Relaxed structures: Au2AgZn

The outermost plane of Ag on both faces of a (110) film of Au2AgZn was replaced by Cu, Cd or In. The film has 20 atoms in its cell. They relaxed, at the in-plane lattice that an earlier step gave it.

A (110) film of Au2AgZn, about 10 Å thick, relaxed in PBEsol:
20
Lattice="7.2203 0 0 0 4.217 0 0 0 21.3457" pbc="T T F"
Zn 3.61 2.109 6.285
Au 2.089 0 6.539
Au 5.131 0 6.539
Ag 0 2.109 6.521
Ag 0 0 8.475
Au 1.983 2.109 8.569
Au 5.238 2.109 8.569
Zn 3.61 0 8.695
Au 1.856 0 10.673
Au 5.364 0 10.673
Ag 0 2.109 10.673
Zn 3.61 2.109 10.673
Zn 3.61 0 12.65
Au 1.983 2.109 12.777
Au 5.238 2.109 12.777
Ag 0 0 12.871
Au 2.089 0 14.806
Au 5.131 0 14.806
Ag 0 2.109 14.824
Zn 3.61 2.109 15.06

A (110) film of Au2AgZn, about 10 Å thick, relaxed in r2SCAN:
20
Lattice="7.2203 0 0 0 4.217 0 0 0 21.3457" pbc="T T F"
Zn 3.61 2.109 6.182
Au 2.091 0 6.443
Au 5.129 0 6.443
Ag 0 2.109 6.423
Ag 0 0 8.44
Au 1.991 2.109 8.52
Au 5.23 2.109 8.52
Zn 3.61 0 8.647
Au 1.881 0 10.673
Au 5.34 0 10.673
Ag 0 2.109 10.673
Zn 3.61 2.109 10.673
Zn 3.61 0 12.699
Au 1.991 2.109 12.826
Au 5.23 2.109 12.826
Ag 0 0 12.906
Au 2.091 0 14.903
Au 5.129 0 14.903
Ag 0 2.109 14.923
Zn 3.61 2.109 15.164

A (110) film of Au2AgZn, about 10 Å thick, with Cu for the outermost Ag, relaxed in PBEsol:
20
Lattice="7.2203 0 0 0 4.217 0 0 0 21.7768" pbc="T T F"
Zn 3.61 2.109 6.504
Au 2.051 0 6.767
Au 5.169 0 6.767
Cu 0 2.109 7.036
Ag 0 0 8.705
Au 1.982 2.109 8.77
Au 5.238 2.109 8.77
Zn 3.61 0 8.898
Au 1.865 0 10.888
Au 5.356 0 10.888
Ag 0 2.109 10.888
Zn 3.61 2.109 10.888
Zn 3.61 0 12.879
Au 1.982 2.109 13.007
Au 5.238 2.109 13.007
Ag 0 0 13.072
Cu 0 2.109 14.741
Au 2.051 0 15.01
Au 5.169 0 15.01
Zn 3.61 2.109 15.273

A (110) film of Au2AgZn, about 10 Å thick, with Cu for the outermost Ag, relaxed in r2SCAN:
20
Lattice="7.2203 0 0 0 4.217 0 0 0 21.7768" pbc="T T F"
Zn 3.61 2.109 6.408
Au 2.044 0 6.674
Au 5.177 0 6.674
Cu 0 2.109 6.968
Ag 0 0 8.67
Au 1.993 2.109 8.721
Au 5.228 2.109 8.721
Zn 3.61 0 8.845
Au 1.889 0 10.888
Au 5.332 0 10.888
Ag 0 2.109 10.888
Zn 3.61 2.109 10.888
Zn 3.61 0 12.931
Ag 0 0 13.106
Au 1.993 2.109 13.056
Au 5.228 2.109 13.056
Cu 0 2.109 14.809
Au 2.044 0 15.103
Au 5.177 0 15.103
Zn 3.61 2.109 15.369

A (110) film of Au2AgZn, about 10 Å thick, with Cd for the outermost Ag, relaxed in PBEsol:
20
Lattice="7.2203 0 0 0 4.217 0 0 0 21.7768" pbc="T T F"
Zn 3.61 2.109 6.483
Cd 0 2.109 6.614
Au 2.065 0 6.727
Au 5.155 0 6.727
Ag 0 0 8.728
Au 1.991 2.109 8.78
Au 5.23 2.109 8.78
Zn 3.61 0 8.885
Au 1.883 0 10.888
Au 5.338 0 10.888
Ag 0 2.109 10.888
Zn 3.61 2.109 10.888
Zn 3.61 0 12.892
Ag 0 0 13.048
Au 1.991 2.109 12.997
Au 5.23 2.109 12.997
Au 2.065 0 15.05
Au 5.155 0 15.05
Cd 0 2.109 15.163
Zn 3.61 2.109 15.293

A (110) film of Au2AgZn, about 10 Å thick, with Cd for the outermost Ag, relaxed in r2SCAN:
20
Lattice="7.2203 0 0 0 4.217 0 0 0 21.7768" pbc="T T F"
Zn 3.61 2.109 6.38
Cd 0 2.109 6.516
Au 2.065 0 6.63
Au 5.155 0 6.63
Ag 0 0 8.698
Au 2.002 2.109 8.736
Au 5.218 2.109 8.736
Zn 3.61 0 8.832
Au 1.908 0 10.888
Au 5.312 0 10.888
Ag 0 2.109 10.888
Zn 3.61 2.109 10.888
Zn 3.61 0 12.944
Au 2.002 2.109 13.041
Au 5.218 2.109 13.041
Ag 0 0 13.079
Au 2.065 0 15.146
Au 5.155 0 15.146
Cd 0 2.109 15.26
Zn 3.61 2.109 15.397

A (110) film of Au2AgZn, about 10 Å thick, with In for the outermost Ag, relaxed in PBEsol:
20
Lattice="7.2203 0 0 0 4.217 0 0 0 21.7768" pbc="T T F"
In 0 2.109 6.454
Zn 3.61 2.109 6.532
Au 2.017 0 6.669
Au 5.203 0 6.669
Ag 0 0 8.787
Zn 3.61 0 8.799
Au 1.963 2.109 8.783
Au 5.258 2.109 8.783
Au 1.949 0 10.888
Au 5.271 0 10.888
Ag 0 2.109 10.888
Zn 3.61 2.109 10.888
Ag 0 0 12.99
Zn 3.61 0 12.978
Au 1.963 2.109 12.994
Au 5.258 2.109 12.994
Au 2.017 0 15.108
Au 5.203 0 15.108
Zn 3.61 2.109 15.244
In 0 2.109 15.323

A (110) film of Au2AgZn, about 10 Å thick, with In for the outermost Ag, relaxed in r2SCAN:
20
Lattice="7.2203 0 0 0 4.217 0 0 0 21.7768" pbc="T T F"
In 0 2.109 6.328
Zn 3.61 2.109 6.437
Au 2.017 0 6.56
Au 5.204 0 6.56
Zn 3.61 0 8.736
Au 1.975 2.109 8.741
Au 5.245 2.109 8.741
Ag 0 0 8.752
Au 1.972 0 10.888
Au 5.248 0 10.888
Ag 0 2.109 10.888
Zn 3.61 2.109 10.888
Ag 0 0 13.025
Zn 3.61 0 13.04
Au 1.975 2.109 13.036
Au 5.245 2.109 13.036
Au 2.017 0 15.216
Au 5.204 0 15.216
Zn 3.61 2.109 15.34
In 0 2.109 15.449
